Relaxed structures: Cu2ZnO4

Biaxial strain was applied to Cu2ZnO4 in the (001) plane. Positive strain is tensile. Indices refer to the conventional cell of the ordered crystal (I41/a). The atoms and the rest of the lattice relaxed, so that the only stress is the imposed one.

Cu2ZnO4 (I41/a), -2.4% biaxial strain in the (001) plane, relaxed in r2SCAN (VASP):
{"group": "I4_1/a", "origin": 2, "cell": {"a": 5.22, "c": 9.66}, "sites": [["Cu", "8c", 0, 0, 0], ["O", "16f", 0.1654, 0.4499, 0.8339], ["Zn", "4b", 0, 0.25, 0.625]]}

Cu2ZnO4 (I41/a), -2.4% biaxial strain in the (001) plane, relaxed in PBEsol (VASP):
{"group": "I4_1/a", "origin": 2, "cell": {"a": 5.212, "c": 9.64}, "sites": [["Cu", "8c", 0, 0, 0], ["O", "16f", 0.1653, 0.4486, 0.8334], ["Zn", "4b", 0, 0.25, 0.625]]}

Cu2ZnO4 (I41/a), -1.2% biaxial strain in the (001) plane, relaxed in r2SCAN (VASP):
{"group": "I4_1/a", "origin": 2, "cell": {"a": 5.284, "c": 9.582}, "sites": [["Cu", "8c", 0, 0, 0], ["O", "16f", 0.1657, 0.4513, 0.8332], ["Zn", "4b", 0, 0.25, 0.625]]}

Cu2ZnO4 (I41/a), -1.2% biaxial strain in the (001) plane, relaxed in PBEsol (VASP):
{"group": "I4_1/a", "origin": 2, "cell": {"a": 5.277, "c": 9.553}, "sites": [["Cu", "8c", 0, 0, 0], ["O", "16f", 0.1657, 0.4499, 0.8325], ["Zn", "4b", 0, 0.25, 0.625]]}

Cu2ZnO4 (I41/a), +1.2% biaxial strain in the (001) plane, relaxed in r2SCAN (VASP):
{"group": "I4_1/a", "origin": 2, "cell": {"a": 5.412, "c": 9.404}, "sites": [["Cu", "8c", 0, 0, 0], ["O", "16f", 0.1631, 0.4538, 0.8302], ["Zn", "4b", 0, 0.25, 0.625]]}

Cu2ZnO4 (I41/a), +1.2% biaxial strain in the (001) plane, relaxed in PBEsol (VASP):
{"group": "I4_1/a", "origin": 2, "cell": {"a": 5.405, "c": 9.362}, "sites": [["Cu", "8c", 0, 0, 0], ["O", "16f", 0.1635, 0.4524, 0.8295], ["Zn", "4b", 0, 0.25, 0.625]]}

Cu2ZnO4 (I41/a), +2.4% biaxial strain in the (001) plane, relaxed in r2SCAN (VASP):
{"group": "I4_1/a", "origin": 2, "cell": {"a": 5.476, "c": 9.266}, "sites": [["Cu", "8c", 0, 0, 0], ["O", "16f", 0.157, 0.4549, 0.8263], ["Zn", "4b", 0, 0.25, 0.625]]}

Cu2ZnO4 (I41/a), +2.4% biaxial strain in the (001) plane, relaxed in PBEsol (VASP):
{"group": "I4_1/a", "origin": 2, "cell": {"a": 5.469, "c": 9.233}, "sites": [["Cu", "8c", 0, 0, 0], ["O", "16f", 0.1587, 0.4535, 0.8261], ["Zn", "4b", 0, 0.25, 0.625]]}

Cu2ZnO4 (I41/a), +2.4% biaxial strain in the (001) plane, other dimensions held, relaxed in r2SCAN (VASP):
{"group": "I4_1/a", "origin": 2, "cell": {"a": 5.476, "c": 9.499}, "sites": [["Cu", "8c", 0, 0, 0], ["O", "16f", 0.1673, 0.4569, 0.8325], ["Zn", "4b", 0, 0.25, 0.625]]}

Cu2ZnO4 (I41/a), +2.4% biaxial strain in the (001) plane, other dimensions held, relaxed in PBEsol (VASP):
{"group": "I4_1/a", "origin": 2, "cell": {"a": 5.469, "c": 9.463}, "sites": [["Cu", "8c", 0, 0, 0], ["O", "16f", 0.1679, 0.4556, 0.8319], ["Zn", "4b", 0, 0.25, 0.625]]}
